Relaxed structures: Ti3AlC

In Ti3AlC, every Ti atom was replaced by Sc or Ta. Each began in the structure of Ti3AlC, and the atoms and the lattice relaxed within its symmetry.

Ta3AlC (Pm-3m), unstable to distortion according to a learned potential, relaxed in PBEsol (VASP):
{"group": "Pm-3m", "cell": {"a": 4.253}, "sites": [["Al", "1a", 0, 0, 0], ["C", "1b", 0.5, 0.5, 0.5], ["Ta", "3c", 0, 0.5, 0.5]]}

Sc3AlC (Pm-3m), held on the lattice of Ti3AlC, relaxed in PBEsol (VASP):
{"group": "Pm-3m", "cell": {"a": 4.141}, "sites": [["Al", "1a", 0, 0, 0], ["C", "1b", 0.5, 0.5, 0.5], ["Sc", "3c", 0, 0.5, 0.5]]}
